Relaxed structures from a DFT study of Pt on Ti's site in TiO2 (P42/mnm)

They can include metastable forms and reference structures, such as a clean host or a free molecule. Learned potentials proposed many of the starting structures, and made any amorphous part.

A periodic cell (O52PtTi25, charge -2), relaxed in HSE06:
78
Lattice="9.1927 0 -2.9531 0 4.5963 -8.8593 4.5963 9.1927 0" pbc="T T T"
Pt 9.196 4.605 -11.805
Ti 11.469 11.453 -10.368
Ti 6.887 6.884 -10.346
O 10.084 8.295 -10.315
O 8.288 10.066 -10.323
O 10.073 12.887 -10.318
O 8.265 5.524 -10.248
Ti 4.619 4.607 -8.853
Ti 9.223 4.614 -8.897
O 10.621 6.012 -8.852
O 1.567 6.147 -8.851
Ti 9.214 9.179 -8.858
O 12.37 12.378 -8.854
O 5.986 6.015 -8.843
O 7.78 7.79 -8.842
O 3.27 7.885 -8.847
Ti 4.642 9.21 -8.84
O 6.016 10.636 -8.847
O 10.569 10.571 -8.808
O 7.797 12.404 -8.849
O 5.494 3.714 -7.378
O 3.726 5.51 -7.366
O 8.289 5.49 -7.371
Ti 2.338 6.926 -7.407
Ti 6.935 6.896 -7.373
O 5.515 8.325 -7.368
O 10.081 8.289 -7.368
O 3.717 10.1 -7.357
O 8.296 10.073 -7.368
O 12.91 10.107 -7.379
Ti 6.925 11.485 -7.353
Ti 11.524 11.5 -7.421
O 0.934 3.67 -7.299
O 3.22 3.202 -5.891
O 7.771 3.194 -5.909
Ti 4.592 4.582 -5.9
Ti 9.204 4.605 -5.915
O 6.004 6.014 -5.896
O 10.576 5.976 -5.94
O 3.224 7.824 -5.857
O 7.795 7.785 -5.899
Ti 4.591 9.185 -5.886
Ti 9.211 9.209 -5.894
O 6.03 10.606 -5.884
O 10.58 10.597 -5.902
Ti 6.885 2.304 -4.451
O 12.866 10.127 -4.497
Ti 2.271 2.296 -4.385
O 0.89 3.692 -4.415
O 5.504 3.725 -4.427
O 10.083 3.699 -4.439
O 3.717 5.51 -4.428
O 8.283 5.475 -4.428
Ti 2.304 6.896 -4.418
Ti 6.865 6.899 -4.429
Ti 11.463 6.873 -4.39
O 5.51 8.31 -4.423
O 10.073 8.289 -4.428
O 8.306 10.085 -4.416
O 3.232 3.229 -2.986
Ti 9.151 4.596 -2.953
O 6.02 6.01 -2.952
O 7.813 7.785 -2.952
O 1.428 1.42 -2.941
O 6.002 1.396 -2.945
O 7.783 3.163 -2.948
Ti 4.583 4.609 -2.94
O 10.53 5.914 -2.949
O 12.232 7.654 -2.945
O 3.179 7.786 -2.945
Ti 4.58 9.188 -2.908
Ti 9.174 9.195 -2.942
O 3.725 0.912 -1.476
O 5.512 3.733 -1.472
O 3.716 5.505 -1.481
Ti 6.904 6.918 -1.46
O 5.533 8.275 -1.544
Ti 2.322 2.354 -1.431

A periodic cell (O52PtTi25, charge +1, net moment 1 μB), relaxed in HSE06:
78
Lattice="9.1927 0 -2.9531 0 4.5963 -8.8593 4.5963 9.1927 0" pbc="T T T"
O 8.317 5.479 -10.349
Ti 6.844 6.949 -10.345
O 10.098 8.302 -10.335
O 8.309 10.081 -10.333
Ti 11.472 11.49 -10.302
O 10.083 12.892 -10.335
Ti 4.597 4.622 -8.862
O 1.395 5.984 -8.859
O 6.015 5.995 -8.865
O 10.589 6.005 -8.858
O 3.178 7.771 -8.864
O 7.803 7.777 -8.867
Ti 4.567 9.208 -8.869
O 5.998 10.597 -8.866
O 10.603 10.6 -8.858
O 7.785 12.384 -8.864
O 12.382 12.4 -8.858
Ti 9.23 4.563 -8.777
Ti 9.195 9.168 -8.834
O 5.487 3.704 -7.384
O 3.712 5.49 -7.382
O 8.308 5.488 -7.373
Ti 2.313 6.899 -7.361
Ti 6.904 6.886 -7.379
O 5.491 8.296 -7.395
O 10.094 8.302 -7.378
O 3.705 10.079 -7.384
O 8.305 10.077 -7.388
O 12.895 10.093 -7.396
Ti 6.901 11.501 -7.401
Ti 11.474 11.518 -7.377
O 0.909 3.685 -7.339
O 3.197 3.183 -5.905
O 7.787 3.198 -5.907
Ti 4.6 4.587 -5.909
Ti 9.166 4.597 -5.863
O 6.007 6 -5.905
O 10.6 6.009 -5.903
O 3.195 7.78 -5.908
O 7.787 7.788 -5.905
Ti 4.627 9.193 -5.949
Ti 9.199 9.203 -5.902
O 6.008 10.591 -5.904
O 10.597 10.605 -5.906
Ti 11.481 6.888 -4.451
O 12.885 10.104 -4.473
Ti 2.322 2.271 -4.437
Ti 6.894 2.287 -4.41
O 0.899 3.696 -4.415
O 5.49 3.712 -4.423
O 10.089 3.709 -4.427
O 3.7 5.487 -4.433
O 8.303 5.492 -4.416
Ti 2.303 6.894 -4.429
Ti 6.892 6.904 -4.434
O 5.487 8.301 -4.438
O 10.082 8.298 -4.429
O 8.308 10.085 -4.427
O 1.412 1.388 -2.953
O 3.191 3.188 -2.953
Ti 4.6 4.62 -2.976
O 3.205 7.783 -2.953
O 12.4 7.804 -2.951
Ti 4.568 9.227 -3.034
O 6.009 1.404 -2.947
O 7.797 3.192 -2.946
Ti 9.227 4.577 -2.942
O 5.991 6.012 -2.944
O 10.616 6.017 -2.947
O 7.78 7.794 -2.946
Ti 9.195 9.164 -2.949
O 3.711 0.897 -1.476
Ti 2.322 2.299 -1.511
O 5.485 3.707 -1.478
O 3.696 5.486 -1.476
Ti 6.949 6.835 -1.467
O 5.477 8.31 -1.462
Pt 0.001 0.001 0

A periodic cell (O52PtTi25, charge +2, net moment 2 μB), relaxed in DD-RSH-CAM:
78
Lattice="9.1927 0 -2.9531 0 4.5963 -8.8593 4.5963 9.1927 0" pbc="T T T"
O 8.296 5.502 -10.304
Ti 6.887 6.911 -10.345
O 10.107 8.293 -10.335
O 8.336 10.052 -10.322
Ti 11.465 11.493 -10.312
O 10.069 12.902 -10.333
Ti 4.615 4.621 -8.866
O 1.395 6.011 -8.868
O 10.603 5.976 -8.868
O 3.182 7.769 -8.871
Ti 4.552 9.213 -8.903
O 6.014 10.595 -8.863
O 10.608 10.606 -8.853
O 7.791 12.369 -8.86
O 12.391 12.404 -8.872
O 6.004 6.008 -8.849
O 7.805 7.776 -8.849
Ti 9.284 9.071 -8.838
Ti 9.094 4.688 -8.722
O 0.887 3.709 -7.406
O 5.489 3.712 -7.38
O 3.709 5.481 -7.384
Ti 2.336 6.878 -7.37
Ti 6.852 6.945 -7.368
O 5.485 8.307 -7.397
O 10.109 8.279 -7.369
O 3.705 10.082 -7.399
O 8.338 10.05 -7.391
O 12.881 10.109 -7.428
Ti 7.05 11.347 -7.406
Ti 11.433 11.539 -7.375
O 8.284 5.509 -7.338
Ti 4.617 9.197 -5.977
O 3.177 3.187 -5.926
O 7.785 3.192 -5.902
Ti 4.599 4.611 -5.901
O 5.992 6.019 -5.897
O 10.612 6.01 -5.902
O 3.192 7.772 -5.914
O 7.775 7.794 -5.894
O 6.002 10.611 -5.937
O 10.606 10.601 -5.908
Ti 9.183 4.568 -5.841
Ti 9.219 9.173 -5.847
Ti 2.279 2.328 -4.456
O 12.887 10.095 -4.463
Ti 6.884 2.301 -4.41
O 0.866 3.722 -4.42
O 5.485 3.71 -4.433
O 10.088 3.713 -4.424
O 3.712 5.482 -4.428
O 8.307 5.487 -4.404
Ti 2.333 6.86 -4.423
Ti 6.877 6.922 -4.42
Ti 11.479 6.885 -4.444
O 5.468 8.328 -4.443
O 10.074 8.299 -4.422
O 8.305 10.084 -4.436
Ti 4.506 9.291 -3.1
Pt 9.181 0.012 -2.954
O 1.398 1.391 -2.951
O 3.176 3.184 -2.968
Ti 4.628 4.595 -2.963
Ti 9.226 4.578 -2.963
O 10.615 6.014 -2.951
O 12.368 7.805 -2.953
O 6.005 1.413 -2.946
O 7.793 3.188 -2.947
O 6.001 6.015 -2.932
O 3.216 7.787 -2.944
O 7.769 7.792 -2.93
Ti 9.173 9.194 -2.941
O 3.706 0.893 -1.475
Ti 2.327 2.288 -1.509
O 5.483 3.709 -1.478
O 3.704 5.487 -1.484
Ti 7.042 6.747 -1.46
O 5.482 8.307 -1.457

A periodic cell (O52PtTi25, charge +1, net moment 1 μB), relaxed in DD-RSH-CAM:
78
Lattice="9.1927 0 -2.9531 0 4.5963 -8.8593 4.5963 9.1927 0" pbc="T T T"
O 8.298 5.515 -10.284
Ti 6.877 6.905 -10.346
O 10.086 8.305 -10.338
O 8.312 10.08 -10.334
O 10.109 12.887 -10.346
Ti 11.394 11.399 -10.213
Pt 0.021 4.612 -8.861
Ti 4.62 4.636 -8.853
O 1.412 6.004 -8.863
O 6 6.006 -8.855
O 10.607 6.008 -8.865
O 3.184 7.779 -8.864
O 7.78 7.787 -8.851
Ti 4.57 9.182 -8.861
O 6.005 10.614 -8.858
O 7.792 12.374 -8.86
Ti 9.198 4.603 -8.835
Ti 9.126 9.115 -8.845
O 10.591 10.59 -8.826
O 12.362 12.362 -8.845
O 5.492 3.707 -7.377
O 3.715 5.484 -7.387
O 8.296 5.482 -7.376
Ti 2.296 6.896 -7.387
O 5.483 8.314 -7.387
O 10.084 8.3 -7.384
O 3.7 10.111 -7.398
O 8.306 10.071 -7.375
O 12.902 10.087 -7.385
Ti 6.912 11.504 -7.409
O 0.922 3.702 -7.329
Ti 6.877 6.882 -7.348
Ti 11.512 11.518 -7.339
O 3.202 3.184 -5.902
O 7.785 3.197 -5.898
Ti 9.148 4.547 -5.902
Ti 4.575 4.565 -5.907
O 6.01 6.008 -5.904
O 10.593 5.993 -5.939
O 3.192 7.794 -5.926
O 7.785 7.778 -5.902
Ti 4.649 9.24 -5.912
Ti 9.216 9.222 -5.909
O 6.01 10.604 -5.903
O 10.6 10.601 -5.892
Ti 11.397 6.799 -4.557
Ti 2.343 6.934 -4.499
O 12.899 10.117 -4.479
Ti 2.312 2.296 -4.421
Ti 6.876 2.281 -4.38
O 0.884 3.7 -4.425
O 5.486 3.713 -4.419
O 10.089 3.713 -4.429
O 3.714 5.492 -4.434
O 8.311 5.487 -4.427
Ti 6.911 6.893 -4.443
O 5.487 8.308 -4.442
O 10.111 8.29 -4.42
O 8.317 10.074 -4.427
O 1.421 1.41 -2.961
O 3.186 3.19 -2.954
Ti 4.635 4.64 -2.965
O 6.003 6.006 -2.951
O 10.622 6.025 -2.953
O 3.178 7.77 -2.966
O 7.799 7.778 -2.958
O 12.458 7.864 -2.952
Ti 9.162 9.139 -2.951
Ti 4.595 9.18 -2.974
O 6.023 1.404 -2.944
O 7.784 3.188 -2.946
Ti 9.213 4.599 -2.95
O 3.723 0.882 -1.481
Ti 2.317 2.305 -1.515
O 5.478 3.716 -1.473
O 3.696 5.514 -1.463
Ti 6.911 6.876 -1.453
O 5.521 8.304 -1.529

A periodic cell (O52PtTi25), relaxed in DD-RSH-CAM:
78
Lattice="9.1927 0 -2.9531 0 4.5963 -8.8593 4.5963 9.1927 0" pbc="T T T"
O 8.285 5.504 -10.282
Ti 6.894 6.89 -10.342
O 10.085 8.305 -10.334
O 8.308 10.081 -10.336
Ti 11.488 11.491 -10.323
O 10.081 12.899 -10.331
Pt 0.004 4.594 -8.858
Ti 4.603 4.606 -8.858
O 1.409 6.004 -8.86
O 6.001 6.008 -8.854
O 10.604 6.007 -8.856
O 3.18 7.772 -8.861
O 7.785 7.788 -8.854
Ti 4.595 9.19 -8.863
Ti 9.189 9.185 -8.856
O 6.003 10.601 -8.861
O 10.602 10.603 -8.858
O 7.781 12.382 -8.861
O 12.379 12.379 -8.854
Ti 9.198 4.593 -8.837
O 5.485 3.708 -7.385
O 3.708 5.485 -7.378
O 8.304 5.489 -7.375
Ti 2.3 6.89 -7.37
Ti 6.898 6.899 -7.381
O 5.485 8.304 -7.387
O 10.085 8.304 -7.382
O 3.707 10.078 -7.382
O 8.305 10.081 -7.383
O 12.9 10.083 -7.391
Ti 6.904 11.49 -7.387
Ti 11.49 11.492 -7.381
O 0.909 3.686 -7.327
O 3.196 3.183 -5.905
O 7.783 3.192 -5.909
Ti 4.6 4.595 -5.906
Ti 9.188 4.593 -5.896
O 6.007 6.003 -5.905
O 10.603 6.007 -5.904
O 3.19 7.782 -5.907
O 7.786 7.785 -5.906
Ti 4.6 9.199 -5.916
Ti 9.2 9.196 -5.906
O 6.01 10.596 -5.902
O 10.598 10.605 -5.907
O 12.885 10.102 -4.482
Ti 2.307 2.293 -4.433
Ti 6.893 2.298 -4.424
O 0.892 3.707 -4.422
O 5.487 3.708 -4.428
O 10.085 3.71 -4.428
O 3.708 5.486 -4.43
O 8.307 5.485 -4.426
Ti 2.304 6.894 -4.428
Ti 6.898 6.893 -4.433
Ti 11.492 6.894 -4.442
O 5.489 8.301 -4.436
O 10.084 8.304 -4.434
O 8.307 10.082 -4.427
O 1.414 1.409 -2.957
O 6.014 1.406 -2.95
O 3.191 3.186 -2.953
O 7.792 3.186 -2.951
Ti 4.606 4.604 -2.953
O 6.009 6 -2.956
O 10.613 6.016 -2.951
O 3.189 7.781 -2.957
O 7.792 7.781 -2.958
O 12.382 7.786 -2.951
Ti 4.604 9.193 -2.972
Ti 9.187 9.18 -2.952
Ti 9.199 4.593 -2.948
O 3.712 0.889 -1.481
Ti 2.307 2.3 -1.491
O 5.484 3.708 -1.475
O 3.707 5.484 -1.478
Ti 6.9 6.889 -1.468
O 5.507 8.285 -1.531

A periodic cell (O52PtTi25, charge -1, net moment 1 μB), relaxed in DD-RSH-CAM:
78
Lattice="9.1927 0 -2.9531 0 4.5963 -8.8593 4.5963 9.1927 0" pbc="T T T"
Ti 11.476 11.467 -10.35
O 8.272 5.512 -10.261
Ti 6.894 6.886 -10.346
O 10.083 8.299 -10.325
O 8.296 10.066 -10.331
O 10.069 12.889 -10.326
Ti 4.607 4.607 -8.858
Ti 9.198 4.597 -8.866
O 5.992 6.012 -8.853
O 10.615 6.011 -8.863
O 1.523 6.108 -8.859
O 3.241 7.839 -8.858
O 7.777 7.784 -8.853
Ti 4.606 9.195 -8.862
Ti 9.194 9.186 -8.855
O 6.009 10.624 -8.857
O 7.782 12.392 -8.858
O 12.365 12.369 -8.864
O 10.58 10.581 -8.835
O 5.486 3.709 -7.387
O 3.72 5.495 -7.375
O 8.297 5.483 -7.378
Ti 2.318 6.912 -7.387
Ti 6.907 6.898 -7.381
O 5.501 8.316 -7.381
O 10.079 8.294 -7.377
O 3.711 10.084 -7.371
O 8.3 10.072 -7.379
O 12.907 10.091 -7.388
Ti 6.903 11.493 -7.374
Ti 11.499 11.487 -7.396
O 0.92 3.675 -7.309
O 3.207 3.189 -5.9
O 7.772 3.189 -5.915
Ti 4.598 4.592 -5.907
Ti 9.191 4.594 -5.907
O 6.006 6.008 -5.905
O 10.586 5.986 -5.929
O 3.208 7.802 -5.883
O 7.786 7.781 -5.906
Ti 4.601 9.196 -5.905
Ti 9.201 9.197 -5.905
O 6.021 10.599 -5.897
O 10.587 10.6 -5.911
O 12.874 10.113 -4.504
Ti 2.297 2.3 -4.418
Ti 6.893 2.294 -4.437
O 0.886 3.698 -4.424
O 5.494 3.717 -4.433
O 10.082 3.705 -4.44
O 3.714 5.495 -4.434
O 8.292 5.473 -4.431
Ti 2.303 6.894 -4.429
Ti 6.888 6.892 -4.431
Ti 11.475 6.874 -4.425
O 5.497 8.305 -4.432
O 10.073 8.293 -4.436
O 8.307 10.08 -4.424
O 6.01 1.397 -2.953
O 3.213 3.207 -2.977
O 7.784 3.166 -2.955
Ti 4.6 4.601 -2.955
O 10.553 5.95 -2.954
O 6.016 6.004 -2.959
O 12.27 7.68 -2.953
O 7.801 7.777 -2.959
Ti 9.185 9.18 -2.952
O 1.428 1.419 -2.948
Ti 9.187 4.591 -2.95
O 3.178 7.776 -2.949
Ti 4.6 9.191 -2.944
O 3.723 0.899 -1.485
Ti 2.316 2.322 -1.462
O 5.497 3.723 -1.48
O 3.71 5.489 -1.487
Ti 6.899 6.897 -1.467
O 5.522 8.276 -1.549
Pt 0.001 0.001 0

A periodic cell (O52PtTi25, charge -2), relaxed in DD-RSH-CAM:
78
Lattice="9.1927 0 -2.9531 0 4.5963 -8.8593 4.5963 9.1927 0" pbc="T T T"
Ti 11.456 11.439 -10.364
Ti 6.888 6.882 -10.342
O 10.082 8.299 -10.31
O 8.289 10.06 -10.322
O 10.066 12.887 -10.315
O 8.262 5.525 -10.242
Pt 0.007 4.602 -8.852
Ti 4.614 4.611 -8.852
Ti 9.219 4.613 -8.904
O 10.627 6.019 -8.858
Ti 9.205 9.18 -8.855
O 12.359 12.367 -8.86
O 5.987 6.018 -8.842
O 1.608 6.189 -8.85
O 7.774 7.788 -8.841
O 3.285 7.897 -8.847
Ti 4.644 9.219 -8.842
O 6.02 10.644 -8.846
O 10.568 10.569 -8.805
O 7.794 12.404 -8.848
O 5.49 3.716 -7.38
O 3.732 5.511 -7.363
O 8.291 5.487 -7.373
Ti 2.351 6.942 -7.399
Ti 6.93 6.895 -7.374
O 5.515 8.331 -7.366
O 10.077 8.291 -7.368
O 3.718 10.095 -7.353
O 8.298 10.073 -7.366
O 12.914 10.103 -7.377
Ti 6.921 11.494 -7.353
Ti 11.522 11.497 -7.413
O 0.936 3.671 -7.289
O 3.22 3.201 -5.891
O 7.766 3.19 -5.911
Ti 4.595 4.584 -5.899
Ti 9.198 4.601 -5.919
O 6.008 6.017 -5.896
O 10.574 5.974 -5.945
O 3.227 7.826 -5.852
O 7.791 7.782 -5.899
Ti 4.598 9.191 -5.881
Ti 9.207 9.208 -5.896
O 6.035 10.61 -5.883
O 10.58 10.598 -5.903
O 12.863 10.127 -4.505
Ti 2.274 2.3 -4.391
Ti 6.887 2.297 -4.45
O 0.886 3.695 -4.417
O 5.502 3.727 -4.429
O 10.081 3.704 -4.442
O 3.721 5.508 -4.428
O 8.283 5.468 -4.43
Ti 2.304 6.897 -4.419
Ti 6.871 6.9 -4.428
Ti 11.451 6.857 -4.397
O 5.508 8.313 -4.421
O 10.067 8.289 -4.432
O 8.31 10.082 -4.415
O 3.234 3.23 -2.989
Ti 9.149 4.586 -2.952
O 6.026 6.013 -2.953
O 7.812 7.782 -2.952
O 1.439 1.43 -2.936
O 6.006 1.395 -2.946
O 7.779 3.156 -2.949
Ti 4.593 4.61 -2.943
O 10.513 5.903 -2.95
O 12.193 7.612 -2.947
O 3.172 7.779 -2.939
Ti 4.584 9.189 -2.899
Ti 9.179 9.191 -2.943
O 5.536 8.273 -1.553
O 3.733 0.911 -1.479
O 5.512 3.738 -1.474
O 3.718 5.501 -1.486
Ti 6.903 6.921 -1.462
Ti 2.336 2.368 -1.436

A periodic cell (O52PtTi25, charge +1, net moment 1 μB), relaxed in DD-RSH-CAM:
78
Lattice="9.1927 0 -2.9531 0 4.5963 -8.8593 4.5963 9.1927 0" pbc="T T T"
O 8.299 5.5 -10.294
Ti 6.896 6.91 -10.34
O 10.104 8.296 -10.333
O 8.334 10.052 -10.334
Ti 11.49 11.489 -10.31
O 10.074 12.898 -10.332
Ti 4.595 4.642 -8.87
O 1.401 6.006 -8.852
O 6.005 6.004 -8.852
O 3.183 7.772 -8.867
Ti 4.557 9.197 -8.894
O 6.012 10.601 -8.872
O 10.599 10.606 -8.857
O 7.782 12.375 -8.869
O 12.369 12.391 -8.855
Ti 9.202 4.58 -8.835
O 10.611 6.007 -8.842
O 7.801 7.777 -8.85
Ti 9.242 9.125 -8.811
O 5.478 3.713 -7.377
O 3.708 5.483 -7.381
O 8.301 5.493 -7.372
Ti 2.311 6.884 -7.357
Ti 6.915 6.877 -7.371
O 5.489 8.3 -7.396
O 10.099 8.301 -7.367
O 3.713 10.077 -7.396
O 8.317 10.07 -7.389
O 12.877 10.107 -7.418
Ti 6.897 11.497 -7.411
Ti 11.423 11.552 -7.383
O 0.906 3.689 -7.336
Ti 4.65 9.172 -5.987
O 3.191 3.183 -5.901
O 7.779 3.199 -5.911
Ti 4.589 4.595 -5.894
Ti 9.148 4.601 -5.89
O 6.003 6.008 -5.896
O 10.611 6.019 -5.903
O 3.199 7.778 -5.907
O 7.777 7.788 -5.896
Ti 9.173 9.237 -5.889
O 6.011 10.591 -5.913
O 10.592 10.61 -5.904
O 12.884 10.105 -4.476
Ti 2.296 2.304 -4.442
Ti 6.895 2.293 -4.408
O 0.885 3.702 -4.424
O 5.484 3.716 -4.426
O 10.09 3.707 -4.436
O 3.712 5.488 -4.42
O 8.314 5.481 -4.419
Ti 2.321 6.88 -4.426
Ti 6.873 6.925 -4.426
Ti 11.464 6.904 -4.444
O 5.474 8.316 -4.438
O 10.075 8.304 -4.423
O 8.302 10.084 -4.423
Ti 4.492 9.301 -3.098
Pt 9.187 0.008 -2.951
O 3.182 3.179 -2.954
Ti 4.618 4.602 -2.958
Ti 9.262 4.555 -2.978
O 10.616 6.009 -2.952
O 1.403 1.381 -2.94
O 6.014 1.409 -2.948
O 7.798 3.181 -2.95
O 6.003 6.014 -2.932
O 3.219 7.794 -2.933
O 7.776 7.786 -2.935
O 12.375 7.799 -2.94
Ti 9.204 9.163 -2.947
O 3.708 0.891 -1.472
Ti 2.318 2.293 -1.499
O 5.491 3.706 -1.48
O 3.706 5.484 -1.477
Ti 7.054 6.734 -1.467
O 5.484 8.305 -1.454
